Relaxed structures from a DFT study of Sr on In's site in InAs (F-43m)

They can include metastable forms and reference structures, such as a clean host or a free molecule. Learned potentials proposed many of the starting structures, and made any amorphous part.

A periodic cell (As27In26Sr, charge +1), relaxed in r2SCAN+rVV10:
54
Lattice="9.1235 0 -9.1235 0 9.1235 -9.1235 9.1235 9.1235 0" pbc="T T T"
In 12.111 12.102 -18.201
In 15.248 15.249 -18.204
As 10.421 10.513 -16.996
As 16.807 16.929 -16.96
As 13.652 13.705 -16.804
In 6.202 9.038 -15.204
In 9.218 12.046 -15.242
As 13.52 10.645 -13.977
As 16.752 13.843 -13.972
As 10.655 7.593 -13.75
As 10.663 13.662 -13.757
As 7.621 10.645 -13.677
As 13.722 16.705 -13.728
In 6.179 6.103 -12.269
In 14.897 9.261 -12.273
In 12.137 12.098 -12.281
In 9.014 3.398 -12.232
In 9.152 9.107 -12.206
In 12.148 6.135 -12.132
In 3.184 9.003 -12.051
In 6.141 12.15 -12.091
In 9.283 15.112 -12.074
As 15.901 11.487 -10.981
As 14.059 13.303 -10.853
As 7.63 7.594 -10.667
As 10.662 10.633 -10.672
As 10.646 4.614 -10.587
As 13.675 7.649 -10.608
As 4.611 10.639 -10.577
As 7.65 13.684 -10.589
As 11.041 16.37 -10.553
In 9.143 6.157 -9.082
In 6.151 9.105 -9.105
In 12.16 9.172 -9.093
In 9.174 12.139 -9.114
In 3.349 5.809 -8.945
In 6.079 3.095 -8.518
As 7.654 10.63 -7.574
As 4.7 7.55 -7.537
As 10.638 7.675 -7.532
As 10.74 13.561 -7.537
As 7.714 4.719 -7.371
As 13.583 10.574 -7.357
In 2.877 9.084 -6.334
In 9.18 15.375 -6.35
In 6.067 12.193 -6.177
In 12.185 6.086 -6.118
In 9.145 9.188 -5.963
In 2.989 3.003 -5.79
In 6.162 6.189 -5.806
As 4.595 4.575 -4.428
As 7.697 7.739 -4.272
As 10.555 10.608 -4.228
Sr 8.894 9.284 -1.133

A periodic cell (As64In63Sr, charge +1), relaxed in r2SCAN+rVV10:
128
Lattice="-12.1647 0 12.1647 0 12.1647 12.1647 -12.1647 12.1647 0" pbc="T T T"
In -5.988 5.995 0.117
In -3.045 3.055 0.568
In -9.073 6.052 3.022
In -6.125 3.003 3.203
In -3.003 6.134 3.203
As -10.629 10.633 4.506
As -4.548 4.552 4.625
As -7.57 7.573 4.552
As -13.668 13.672 4.554
In -9.114 9.118 6.04
In -12.14 12.142 6.049
In -6.076 6.083 6.123
In -18.216 12.136 6.106
In -15.17 15.174 6.106
In -12.135 18.214 6.102
In -9.184 3.023 6.21
In -3.016 9.19 6.215
As -7.601 4.557 7.642
As -10.626 7.597 7.562
As -4.551 7.606 7.645
As -13.663 10.629 7.581
As -7.592 10.63 7.561
As -16.713 13.672 7.617
As -10.625 13.665 7.579
As -13.668 16.715 7.618
In -12.251 3.331 9.014
In -3.319 12.26 9.009
In -9.131 6.095 9.127
In -18.205 9.108 9.118
In -12.141 9.113 9.091
In -6.089 9.138 9.128
In -15.179 12.144 9.111
In -9.112 12.139 9.09
In -18.238 15.187 9.143
In -12.14 15.179 9.11
In -15.175 18.248 9.146
In -9.108 18.209 9.117
In -21.25 12.076 9.18
As -13.671 7.589 10.611
As -7.617 7.624 10.645
As -16.701 10.63 10.641
As -10.626 10.627 10.625
As -13.666 13.668 10.634
As -7.588 13.67 10.608
As -16.707 16.717 10.639
As -10.629 16.704 10.638
As -10.636 4.562 10.673
As -4.551 10.645 10.669
As -19.768 13.681 10.658
As -13.667 19.78 10.661
In -6.081 6.083 12.121
In -15.165 9.12 12.141
In -12.144 12.146 12.145
In -9.117 15.167 12.134
In -12.155 6.107 12.158
In -21.121 8.961 12.163
In -9.126 9.132 12.188
In -18.232 12.152 12.152
In -6.096 12.163 12.155
In -21.31 15.15 12.231
In -15.188 15.191 12.154
In -12.146 18.235 12.155
In -15.152 21.309 12.233
As -22.95 13.597 13.532
As -19.772 16.742 13.644
As -16.743 19.771 13.646
As -13.613 22.943 13.555
As -16.625 7.561 13.699
As -10.653 7.617 13.709
As -19.725 10.605 13.672
As -13.658 10.63 13.679
As -7.61 10.662 13.705
As -16.711 13.673 13.671
As -10.626 13.662 13.676
As -7.551 16.619 13.692
As -13.669 16.716 13.671
As -10.597 19.727 13.673
As -13.569 4.667 13.877
As -4.652 13.572 13.878
In -21.373 12.162 15.059
In -12.156 21.372 15.062
In -9.116 6.075 15.191
In -18.217 9.088 15.194
In -12.156 9.14 15.245
In -6.076 9.119 15.188
In -15.19 12.151 15.183
In -9.135 12.163 15.242
In -24.2 15.128 15.231
In -18.259 15.206 15.151
In -12.147 15.193 15.181
In -15.203 18.261 15.153
In -15.134 24.201 15.25
As -19.831 13.664 16.592
As -13.662 19.834 16.594
As -16.672 10.593 16.708
As -13.659 13.663 16.705
As -22.769 16.722 16.74
As -16.739 16.742 16.655
As -10.587 16.677 16.702
As -19.772 19.775 16.704
As -16.726 22.764 16.75
As -10.656 10.663 16.786
As -13.649 7.676 16.85
As -7.673 13.652 16.85
In -18.343 12.097 18.064
In -15.208 15.216 18.14
In -12.089 18.35 18.059
In -21.256 15.163 18.218
In -18.242 18.247 18.196
In -15.161 21.257 18.224
In -12.181 12.191 18.308
In -21.274 21.278 18.251
As -16.862 13.691 19.519
As -13.682 16.867 19.52
As -19.761 16.729 19.722
As -16.724 19.758 19.727
As -22.78 19.742 19.763
As -19.74 22.781 19.768
As -13.658 10.74 19.946
As -10.735 13.672 19.949
In -18.275 15.148 21.176
In -15.147 18.269 21.183
In -24.223 21.261 21.349
As -14.546 14.554 22.424
As -16.375 16.365 22.62
As -19.587 19.589 22.78
As -22.631 22.652 22.88
Sr -12.522 12.478 23.485

A periodic cell (As27In26Sr, charge +1), relaxed in r2SCAN+rVV10:
54
Lattice="9.1235 0 -9.1235 0 9.1235 -9.1235 9.1235 9.1235 0" pbc="T T T"
As 10.396 10.368 -16.983
As 13.571 13.541 -16.717
As 16.199 16.588 -16.204
In 9.122 12.006 -15.359
In 12.078 9.229 -15.291
In 15.179 12.144 -15.177
In 9.004 6.112 -14.969
As 10.643 13.508 -13.819
As 10.63 7.681 -13.656
As 13.684 10.576 -13.687
As 7.599 10.771 -13.567
As 16.713 13.545 -13.57
As 13.617 16.628 -13.62
In 12.189 12.14 -12.19
In 6.123 6.035 -12.108
In 12.138 6.147 -12.141
In 9.105 9.161 -12.116
In 15.286 9.227 -12.078
In 18.218 12.044 -12.017
As 11.252 16.531 -11.251
As 10.648 4.546 -10.65
As 7.618 7.594 -10.626
As 13.653 7.676 -10.633
As 10.618 10.718 -10.621
As 4.697 10.81 -10.6
As 13.814 13.513 -10.646
As 7.703 14.001 -10.555
As 16.975 10.375 -10.402
In 3.311 6.095 -9.235
Sr 9.153 16.956 -9.161
In 6.234 2.892 -9.126
In 12.013 2.918 -9.094
In 9.126 6.038 -9.12
In 6.142 9.161 -9.128
In 12.117 9.16 -9.106
In 9.131 12.283 -9.121
In 14.973 6.104 -9.011
As 10.555 14.015 -7.704
As 7.597 4.541 -7.596
As 10.63 7.594 -7.616
As 4.598 7.683 -7.607
As 7.635 10.726 -7.618
As 13.56 10.78 -7.607
In 2.968 3.33 -6.165
In 12.113 6.028 -6.124
In 6.112 6.142 -6.101
In 9.145 9.157 -6.124
In 5.887 0.33 -5.898
As 10.615 10.812 -4.691
As 4.562 4.681 -4.559
As 7.619 7.676 -4.585
In 9.243 6.081 -3.3
In 3.184 0.435 -3.172
In 6.165 3.32 -2.965

A periodic cell (As64In63Sr, charge +1), relaxed in r2SCAN+rVV10:
128
Lattice="-12.1647 0 12.1647 0 12.1647 12.1647 -12.1647 12.1647 0" pbc="T T T"
In -6.014 6.018 0.008
In -6.11 3.088 3.032
In -9.145 6.144 3.029
In -3.159 0.155 3.159
In -12.203 9.082 3.18
As -4.565 4.571 4.563
As -7.604 7.619 4.566
As -10.634 10.661 4.57
As -13.67 13.731 4.604
In -0.006 6.019 6.013
In -6.078 0.062 6.079
In -9.136 3.082 6.067
In -3.035 3.089 6.109
In -12.159 6.033 6.147
In -6.086 6.09 6.085
In -15.209 9.129 6.113
In -9.134 9.125 6.093
In -6.082 12.133 6.084
In -12.171 12.16 6.094
In -9.119 15.19 6.069
As -7.607 4.572 7.607
As -10.648 7.598 7.62
As -4.567 7.619 7.603
As -13.689 10.646 7.622
As -7.617 10.64 7.615
As -16.72 13.712 7.613
As -10.65 13.691 7.606
As -13.682 16.764 7.633
In -9.008 0.146 9.008
In -6.065 3.086 9.136
In -15.199 6.062 9.141
In -9.141 6.069 9.141
In -3.028 6.148 9.145
In -18.223 9.133 9.12
In -12.169 9.118 9.138
In -6.095 9.125 9.132
In -15.206 12.184 9.13
In -9.13 12.173 9.128
In -12.166 15.219 9.127
As -7.619 7.598 10.648
As -16.713 10.645 10.646
As -10.649 10.647 10.649
As -4.572 10.663 10.631
As -7.608 13.692 10.648
As -10.647 16.749 10.645
As -10.651 4.529 10.651
As -13.683 7.588 10.654
As -19.735 13.73 10.666
As -13.683 13.698 10.652
As -16.704 16.763 10.651
As -13.663 19.86 10.673
In -21.14 9.061 12.139
Sr -12.133 23.464 12.14
In -6.145 6.035 12.161
In -12.168 6.052 12.168
In -15.2 9.116 12.169
In -9.138 9.118 12.168
In -3.18 9.087 12.2
In -18.241 12.161 12.161
In -12.168 12.168 12.167
In -6.095 12.161 12.169
In -21.36 15.149 12.217
In -15.207 15.221 12.168
In -9.13 15.219 12.163
In -12.167 18.276 12.165
As -22.917 13.547 13.571
As -13.683 4.526 13.684
As -16.716 7.591 13.686
As -10.654 7.589 13.683
As -13.687 10.647 13.686
As -7.621 10.646 13.688
As -19.763 10.658 13.699
As -16.729 13.693 13.684
As -10.653 13.698 13.682
As -4.604 13.73 13.669
As -19.807 16.679 13.69
As -13.687 16.749 13.686
As -7.635 16.763 13.681
As -16.816 19.689 13.713
As -10.675 19.855 13.664
As -14.093 22.57 14.094
In -24.287 15.133 15.128
In -15.194 6.066 15.195
In -9.14 6.066 15.2
In -18.24 9.122 15.2
In -12.17 9.117 15.198
In -6.111 9.131 15.208
In -21.324 12.236 15.174
In -15.206 12.176 15.204
In -9.13 12.184 15.205
In -18.262 15.196 15.213
In -12.17 15.221 15.206
In -15.224 18.237 15.224
As -13.686 7.592 16.716
As -16.717 10.637 16.716
As -10.646 10.645 16.711
As -19.759 13.654 16.734
As -13.685 13.692 16.727
As -7.613 13.711 16.72
As -22.81 16.661 16.681
As -16.737 16.706 16.738
As -10.651 16.759 16.705
As -19.777 19.743 16.718
As -13.713 19.687 16.819
As -16.77 22.791 16.771
In -15.201 9.122 18.238
In -9.118 9.134 18.221
In -12.163 12.16 18.237
In -18.248 18.244 18.25
In -15.211 15.196 18.263
As -10.667 13.727 19.735
As -22.778 19.676 19.665
As -19.716 22.798 19.716
As -13.699 10.659 19.762
As -16.732 13.654 19.76
As -19.757 16.699 19.759
As -13.687 16.676 19.809
As -16.718 19.742 19.78
In -12.135 9.064 21.138
In -15.171 12.238 21.326
In -18.232 15.19 21.284
In -21.271 18.233 21.271
In -12.216 15.145 21.363
As -22.36 22.506 22.362
As -16.68 16.661 22.813
As -19.667 19.676 22.78
As -13.569 13.544 22.923
In -15.127 15.132 24.289

A periodic cell (As27In26Sr, atomic moments summing to 0.6 μB), relaxed in r2SCAN+rVV10:
54
Lattice="9.1235 0 -9.1235 0 9.1235 -9.1235 9.1235 9.1235 0" pbc="T T T"
In 12.116 12.054 -18.172
In 15.216 15.118 -18.126
As 10.382 10.521 -16.948
As 13.628 13.612 -16.695
As 16.702 16.492 -16.458
In 11.952 9.13 -15.373
In 9.168 12.101 -15.253
In 15.19 12.139 -15.182
In 12.166 15.191 -15.176
In 6.129 9.053 -15.092
As 13.47 10.64 -13.851
As 10.616 13.658 -13.707
As 10.669 7.584 -13.632
As 7.64 10.643 -13.644
As 13.703 16.66 -13.633
As 16.727 13.532 -13.54
In 12.152 12.178 -12.162
In 6.091 6.038 -12.092
In 3.111 9.039 -12.09
In 9.141 9.111 -12.121
In 6.138 12.173 -12.115
In 9.206 15.209 -12.13
As 16.194 11.316 -11.333
As 10.758 4.623 -10.567
As 7.607 7.594 -10.608
As 13.809 7.642 -10.576
As 4.589 10.646 -10.619
As 10.668 10.637 -10.61
As 7.646 13.697 -10.596
As 13.529 13.788 -10.602
As 10.561 16.841 -10.609
Sr 17.329 9.172 -9.518
In 6.006 3.224 -9.119
In 9.145 6.105 -9.088
In 6.076 9.117 -9.088
In 12.211 9.148 -9.093
In 9.147 12.157 -9.077
In 12.03 15.315 -9.104
As 7.623 4.587 -7.57
As 4.528 7.608 -7.584
As 10.683 7.62 -7.576
As 7.614 10.63 -7.573
As 13.823 10.605 -7.594
As 10.682 13.648 -7.545
In 3.159 3.03 -6.082
In 6.088 6.118 -6.067
In 9.149 9.141 -6.049
In 0.063 5.947 -5.92
As 10.798 10.574 -4.571
As 4.622 4.565 -4.526
As 7.627 7.61 -4.53
In 5.915 9.157 -3.271
In 0.302 3.02 -3.003
In 3.15 6.129 -3.001

A periodic cell (As27In26Sr, charge +1), relaxed in HSE06:
54
Lattice="9.1235 0 -9.1235 0 9.1235 -9.1235 9.1235 9.1235 0" pbc="T T T"
As 10.381 10.377 -16.938
As 13.532 13.41 -16.774
As 15.891 16.466 -15.911
In 12.081 9.216 -15.307
In 8.985 6.039 -14.888
As 14.024 16.482 -14.05
As 10.621 7.673 -13.671
As 13.661 10.562 -13.686
As 10.645 13.603 -13.748
As 16.753 13.41 -13.55
As 7.685 10.875 -13.537
In 12.181 12.137 -12.2
In 12.127 6.13 -12.148
In 9.108 9.148 -12.12
In 15.279 9.216 -12.102
In 15.294 15.077 -12.14
As 11.016 16.79 -11.026
As 10.645 4.513 -10.667
As 7.613 7.57 -10.658
As 4.677 10.705 -10.72
As 13.726 13.603 -10.665
As 13.65 7.669 -10.641
As 10.604 10.732 -10.623
As 7.671 14.015 -10.518
As 16.904 10.382 -10.404
In 3.182 6.177 -9.271
In 6.121 9.138 -9.159
In 15.329 12.112 -9.215
In 9.122 6.022 -9.138
In 12.107 9.151 -9.126
In 9.099 12.279 -9.107
In 14.876 6.034 -9.008
Sr 8.929 17.011 -8.956
As 13.517 10.882 -7.706
As 10.501 14.022 -7.684
As 7.59 4.55 -7.604
As 10.639 7.572 -7.635
As 4.574 7.67 -7.627
As 7.63 10.671 -7.638
In 9.199 2.98 -6.223
In 12.12 5.952 -6.194
In 2.931 3.337 -6.15
In 6.109 6.16 -6.117
In 9.151 9.135 -6.127
In 6.056 12.088 -6.074
In 6.022 0.646 -6.043
As 10.713 10.701 -4.688
As 4.559 4.69 -4.575
As 7.617 7.668 -4.582
In 3.341 0.152 -3.346
In 9.263 6.173 -3.191
In 6.137 3.334 -2.946
In 9.178 11.915 -2.885
In 2.867 2.796 -0.074

A periodic cell (As27In26Sr, net moment 1 μB), relaxed in HSE06:
54
Lattice="9.1235 0 -9.1235 0 9.1235 -9.1235 9.1235 9.1235 0" pbc="T T T"
As 10.461 10.475 -16.877
As 13.562 13.542 -16.743
As 16.15 16.33 -16.171
In 12.106 9.213 -15.28
In 15.187 12.15 -15.203
In 9.095 6.006 -15.017
As 10.654 13.629 -13.769
As 13.746 16.714 -13.767
As 10.639 7.649 -13.685
As 13.67 10.61 -13.696
As 7.634 10.758 -13.643
As 16.725 13.551 -13.587
In 6.107 6.078 -12.178
In 12.143 6.112 -12.157
In 9.111 9.153 -12.158
In 12.177 12.172 -12.194
In 15.255 9.217 -12.128
As 10.936 16.646 -10.947
As 10.638 4.544 -10.655
As 7.608 7.61 -10.656
As 13.67 7.648 -10.654
As 4.604 10.712 -10.671
As 13.746 13.636 -10.675
As 10.631 10.696 -10.647
As 7.647 13.841 -10.619
As 16.844 10.498 -10.492
In 3.161 6.109 -9.212
In 6.096 9.157 -9.153
In 15.292 12.133 -9.19
In 14.996 5.995 -9.112
In 9.124 6.073 -9.138
In 12.145 9.153 -9.126
In 9.117 12.229 -9.127
Sr 8.938 17.328 -9.002
As 13.627 10.763 -7.654
As 10.606 13.845 -7.661
As 7.601 4.568 -7.615
As 10.64 7.611 -7.624
As 4.567 7.658 -7.622
As 7.613 10.679 -7.624
In 9.175 2.995 -6.192
In 3.008 3.188 -6.121
In 6.108 6.145 -6.114
In 12.16 6.073 -6.123
In 9.144 9.158 -6.105
In 6.022 0.265 -6.041
As 4.567 4.647 -4.581
As 7.614 7.658 -4.575
As 10.661 10.713 -4.617
In 3.169 0.124 -3.18
In 9.206 6.103 -3.175
In 6.107 3.185 -3.021
In 9.111 12.042 -2.935
In 2.909 2.907 -0.003

A periodic cell (As27In26Sr, charge -1), relaxed in HSE06:
54
Lattice="9.1235 0 -9.1235 0 9.1235 -9.1235 9.1235 9.1235 0" pbc="T T T"
As 10.547 10.543 -16.89
As 13.622 13.697 -16.693
As 16.69 16.745 -16.674
In 12.106 9.236 -15.24
In 15.183 12.208 -15.184
In 9.03 6.136 -15.13
As 10.605 13.584 -13.793
As 10.63 7.661 -13.682
As 7.594 10.698 -13.686
As 13.659 10.673 -13.681
As 13.703 16.82 -13.716
As 16.67 13.719 -13.627
In 9.104 9.175 -12.156
In 12.159 12.221 -12.153
In 9.057 3.096 -12.111
In 6.004 6.132 -12.135
In 12.152 6.169 -12.133
In 15.219 9.257 -12.113
As 11.334 16.049 -11.329
As 10.64 4.612 -10.633
As 7.585 7.637 -10.639
As 13.695 7.67 -10.616
As 16.835 10.619 -10.571
As 4.561 10.721 -10.618
As 10.63 10.69 -10.627
As 13.755 13.615 -10.587
As 7.577 13.765 -10.593
Sr 9.448 17.575 -9.593
In 6.169 2.993 -9.127
In 12.102 3.054 -9.066
In 3.14 6.018 -9.057
In 9.115 6.125 -9.108
In 6.074 9.164 -9.12
In 12.163 9.182 -9.093
In 9.12 12.22 -9.107
In 15.144 6.133 -9.018
As 7.605 4.587 -7.59
As 10.639 7.644 -7.582
As 4.559 7.654 -7.573
As 7.592 10.69 -7.588
As 13.687 10.704 -7.579
As 10.595 13.761 -7.553
In 9.144 2.947 -6.203
In 6.098 0.037 -6.092
In 3.035 3.113 -6.064
In 6.093 6.126 -6.065
In 9.128 9.171 -6.063
In 12.146 6.122 -6.027
As 4.551 4.631 -4.534
As 7.592 7.664 -4.533
As 10.611 10.734 -4.543
In 9.088 5.98 -3.173
In 3.075 0.111 -3.075
In 6.089 3.11 -3.026

A periodic cell (As27In26Sr, charge +1), relaxed in DD-RSH-CAM:
54
Lattice="9.1235 0 -9.1235 0 9.1235 -9.1235 9.1235 9.1235 0" pbc="T T T"
As 10.354 10.355 -16.961
As 13.524 13.401 -16.778
As 15.894 16.475 -15.914
In 9.203 12.093 -15.355
In 12.071 9.226 -15.318
In 8.981 6.042 -14.886
As 14.028 16.49 -14.054
As 10.626 7.677 -13.676
As 13.662 10.554 -13.688
As 10.641 13.6 -13.749
As 7.69 10.882 -13.531
As 16.758 13.401 -13.543
In 12.182 12.135 -12.203
In 12.128 6.13 -12.149
In 9.109 9.147 -12.121
In 15.289 9.225 -12.093
In 15.291 15.077 -12.142
As 11.014 16.807 -11.023
As 10.646 4.511 -10.668
As 7.612 7.568 -10.658
As 4.679 10.708 -10.721
As 13.726 13.599 -10.661
As 13.654 7.673 -10.645
As 10.603 10.734 -10.623
As 7.675 14.028 -10.512
As 16.927 10.359 -10.377
In 3.18 6.182 -9.273
In 6.12 9.138 -9.159
In 15.337 12.102 -9.219
In 9.121 6.02 -9.138
In 12.107 9.15 -9.128
In 9.1 12.282 -9.107
In 14.874 6.037 -9.005
Sr 8.927 16.99 -8.954
As 13.511 10.889 -7.711
As 10.495 14.036 -7.688
As 7.589 4.545 -7.603
As 10.639 7.571 -7.634
As 4.571 7.674 -7.623
As 7.63 10.673 -7.638
In 2.923 3.346 -6.155
In 12.122 5.952 -6.191
In 6.108 6.159 -6.116
In 9.151 9.136 -6.126
In 6.054 12.089 -6.073
In 6.021 0.657 -6.043
As 10.715 10.703 -4.689
As 4.559 4.685 -4.575
As 7.613 7.672 -4.579
In 3.351 0.154 -3.355
In 9.264 6.178 -3.19
In 6.143 3.343 -2.939
In 9.179 11.9 -2.875
In 2.857 2.782 -0.076

A periodic cell (As27In26Sr, net moment 1 μB), relaxed in DD-RSH-CAM:
54
Lattice="9.1235 0 -9.1235 0 9.1235 -9.1235 9.1235 9.1235 0" pbc="T T T"
As 10.404 10.43 -16.921
As 13.54 13.52 -16.75
As 16.108 16.286 -16.128
In 12.089 9.236 -15.299
In 15.182 12.157 -15.199
In 9.096 6.003 -15
As 10.65 13.627 -13.771
As 13.757 16.724 -13.781
As 10.649 7.657 -13.691
As 13.673 10.597 -13.696
As 7.644 10.768 -13.643
As 16.733 13.53 -13.568
In 6.105 6.077 -12.183
In 12.147 6.116 -12.158
In 9.116 9.154 -12.162
In 12.182 12.172 -12.202
In 15.276 9.24 -12.108
As 10.928 16.683 -10.935
As 10.639 4.543 -10.655
As 7.607 7.613 -10.659
As 13.679 7.655 -10.661
As 4.609 10.721 -10.671
As 10.634 10.699 -10.652
As 13.746 13.636 -10.674
As 7.657 13.861 -10.612
As 16.889 10.457 -10.433
In 3.166 6.126 -9.219
In 6.097 9.161 -9.152
In 15.31 12.131 -9.199
In 14.978 5.988 -9.109
In 9.125 6.076 -9.139
In 12.148 9.156 -9.132
In 9.12 12.229 -9.128
Sr 8.909 17.233 -8.975
As 13.625 10.777 -7.667
As 10.6 13.866 -7.673
As 7.603 4.571 -7.614
As 10.642 7.616 -7.625
As 4.565 7.669 -7.615
As 7.612 10.686 -7.623
In 9.182 2.987 -6.21
In 6.04 0.284 -6.063
In 3.003 3.201 -6.133
In 12.161 6.074 -6.123
In 6.109 6.154 -6.112
In 9.142 9.161 -6.104
As 4.57 4.649 -4.583
As 7.609 7.668 -4.569
As 10.663 10.721 -4.622
In 3.182 0.134 -3.192
In 9.215 6.118 -3.175
In 6.118 3.197 -3.017
In 9.114 12.016 -2.911
In 2.882 2.88 -0.007

A periodic cell (As27In26Sr, charge -1), relaxed in DD-RSH-CAM:
54
Lattice="9.1235 0 -9.1235 0 9.1235 -9.1235 9.1235 9.1235 0" pbc="T T T"
As 10.529 10.524 -16.912
As 13.619 13.697 -16.693
As 16.703 16.759 -16.686
In 12.098 9.243 -15.246
In 15.182 12.208 -15.183
In 9.026 6.141 -15.13
In 12.146 15.245 -15.145
As 10.6 13.58 -13.797
As 10.632 7.663 -13.685
As 7.595 10.7 -13.686
As 13.658 10.671 -13.681
As 13.702 16.828 -13.715
As 16.668 13.72 -13.624
In 9.104 9.174 -12.157
In 12.159 12.224 -12.153
In 9.054 3.094 -12.106
In 12.152 6.171 -12.132
In 15.224 9.264 -12.107
In 15.121 15.257 -12.134
As 11.342 16.04 -11.337
As 10.642 4.611 -10.633
As 7.584 7.635 -10.641
As 13.698 7.671 -10.617
As 16.855 10.603 -10.554
As 4.561 10.725 -10.614
As 10.632 10.69 -10.628
As 13.757 13.612 -10.581
As 7.576 13.77 -10.588
Sr 9.457 17.556 -9.606
In 6.176 2.987 -9.127
In 12.095 3.049 -9.062
In 3.138 6.021 -9.053
In 9.115 6.124 -9.109
In 6.074 9.164 -9.12
In 12.164 9.182 -9.094
In 9.12 12.22 -9.108
In 15.145 6.138 -9.014
As 7.605 4.587 -7.588
As 10.641 7.642 -7.582
As 4.558 7.658 -7.57
As 7.592 10.69 -7.588
As 13.687 10.706 -7.579
As 10.59 13.764 -7.551
In 9.145 2.938 -6.212
In 6.102 0.039 -6.096
In 3.033 3.115 -6.065
In 6.093 6.128 -6.064
In 9.128 9.171 -6.063
As 4.551 4.632 -4.534
As 7.59 7.669 -4.529
As 10.607 10.737 -4.543
In 9.085 5.981 -3.173
In 3.07 0.116 -3.07
In 6.09 3.113 -3.024

A periodic cell (As27In26Sr, net moment 1 μB), relaxed in HSE06:
54
Lattice="9.1235 0 -9.1235 0 9.1235 -9.1235 9.1235 9.1235 0" pbc="T T T"
As 10.493 10.475 -16.909
As 13.601 13.629 -16.716
As 16.424 16.646 -16.434
In 12.091 9.213 -15.265
In 15.176 12.172 -15.193
In 9.035 6.109 -15.086
As 10.627 13.542 -13.808
As 10.625 7.658 -13.68
As 13.674 10.61 -13.7
As 7.576 10.712 -13.643
As 16.696 13.636 -13.624
As 13.604 16.714 -13.625
In 9.094 9.157 -12.151
In 12.167 12.15 -12.184
In 6.069 6.078 -12.14
In 12.133 6.145 -12.139
In 15.242 9.217 -12.115
In 18.18 12.133 -12.078
As 11.2 16.33 -11.221
As 10.632 4.568 -10.645
As 7.591 7.61 -10.639
As 13.672 7.658 -10.633
As 10.623 10.679 -10.634
As 4.604 10.758 -10.613
As 13.784 13.551 -10.646
As 7.628 13.841 -10.599
As 16.879 10.498 -10.526
Sr 9.245 17.328 -9.309
In 3.23 6.006 -9.152
In 12.055 2.995 -9.072
In 9.109 6.073 -9.123
In 6.089 9.153 -9.136
In 12.142 9.158 -9.103
In 15.312 12.042 -9.136
In 9.12 12.229 -9.13
In 15.072 6.103 -9.041
As 7.592 4.544 -7.609
As 4.562 7.649 -7.608
As 10.623 7.611 -7.607
As 7.6 10.695 -7.616
As 13.63 10.713 -7.586
As 10.586 13.845 -7.641
In 9.12 2.907 -6.214
In 3.002 3.188 -6.116
In 6.09 6.112 -6.104
In 12.124 6.073 -6.087
In 9.121 9.153 -6.102
In 5.944 0.124 -5.955
As 4.543 4.647 -4.556
As 7.593 7.648 -4.577
As 10.593 10.763 -4.62
In 9.135 5.995 -3.251
In 3.083 0.265 -3.102
In 6.103 3.185 -3.017

A periodic cell (As27In26Sr, net moment 1 μB), relaxed in DD-RSH-CAM:
54
Lattice="9.1235 0 -9.1235 0 9.1235 -9.1235 9.1235 9.1235 0" pbc="T T T"
As 10.471 10.45 -16.941
As 13.593 13.625 -16.711
As 16.417 16.664 -16.427
In 12.086 9.218 -15.269
In 15.176 12.175 -15.193
In 9.027 6.114 -15.079
As 10.629 13.523 -13.833
As 10.622 7.661 -13.678
As 13.674 10.616 -13.698
As 7.573 10.716 -13.634
As 16.688 13.637 -13.616
As 13.602 16.724 -13.623
In 12.166 12.159 -12.183
In 9.057 3.012 -12.07
In 6.063 6.083 -12.14
In 12.139 6.152 -12.146
In 9.092 9.159 -12.147
In 15.247 9.223 -12.107
As 11.233 16.294 -11.256
As 10.635 4.58 -10.651
As 7.59 7.61 -10.639
As 13.671 7.662 -10.631
As 10.621 10.684 -10.633
As 4.61 10.764 -10.606
As 13.805 13.531 -10.645
As 7.635 13.858 -10.591
As 16.91 10.473 -10.5
Sr 9.255 17.244 -9.322
In 3.247 5.998 -9.155
In 12.046 2.996 -9.077
In 9.108 6.076 -9.123
In 6.091 9.152 -9.135
In 12.138 9.16 -9.103
In 15.327 12.03 -9.124
In 9.119 12.23 -9.128
In 15.067 6.107 -9.033
As 7.588 4.556 -7.603
As 10.622 7.612 -7.607
As 4.563 7.651 -7.606
As 7.599 10.698 -7.616
As 13.619 10.721 -7.587
As 10.579 13.862 -7.648
In 9.108 2.894 -6.229
In 2.993 3.2 -6.12
In 6.085 6.118 -6.094
In 12.125 6.079 -6.085
In 9.121 9.155 -6.104
In 5.931 0.14 -5.945
As 4.542 4.644 -4.555
As 7.597 7.652 -4.572
As 10.588 10.769 -4.623
In 9.141 5.982 -3.269
In 3.077 0.276 -3.094
In 6.108 3.198 -3.007

A periodic cell (As27In26Sr, atomic moments summing to 0.6 μB), relaxed in r2SCAN+rVV10:
54
Lattice="9.1235 0 -9.1235 0 9.1235 -9.1235 9.1235 9.1235 0" pbc="T T T"
As 10.462 10.436 -16.959
As 13.599 13.627 -16.719
As 16.424 16.677 -16.433
In 12.078 9.232 -15.278
In 15.17 12.173 -15.188
In 9.026 6.126 -15.08
As 10.62 13.521 -13.833
As 10.63 7.667 -13.682
As 13.674 10.6 -13.697
As 7.574 10.718 -13.64
As 16.695 13.637 -13.624
As 13.595 16.728 -13.619
In 9.094 9.161 -12.151
In 12.171 12.16 -12.189
In 12.135 6.154 -12.14
In 15.258 9.237 -12.098
In 18.172 12.133 -12.063
In 15.185 15.202 -12.143
As 11.24 16.287 -11.261
As 10.631 4.573 -10.646
As 7.586 7.613 -10.641
As 13.676 7.667 -10.637
As 10.623 10.686 -10.636
As 4.603 10.767 -10.604
As 13.803 13.529 -10.636
As 7.633 13.859 -10.591
As 16.928 10.461 -10.489
Sr 9.266 17.227 -9.332
In 3.245 6.005 -9.154
In 12.039 2.992 -9.069
In 9.107 6.077 -9.122
In 6.084 9.155 -9.132
In 12.142 9.162 -9.105
In 15.336 12.019 -9.132
In 9.119 12.23 -9.127
In 15.071 6.118 -9.031
As 7.592 4.544 -7.607
As 10.622 7.615 -7.606
As 4.558 7.654 -7.599
As 7.595 10.699 -7.613
As 13.625 10.722 -7.587
As 10.576 13.863 -7.646
In 9.117 2.883 -6.24
In 2.992 3.2 -6.118
In 6.09 6.118 -6.098
In 12.126 6.076 -6.085
In 9.117 9.157 -6.099
In 5.929 0.136 -5.942
As 4.542 4.649 -4.554
As 7.59 7.653 -4.568
As 10.584 10.773 -4.619
In 9.144 5.989 -3.267
In 3.064 0.276 -3.084
In 6.106 3.195 -3.006
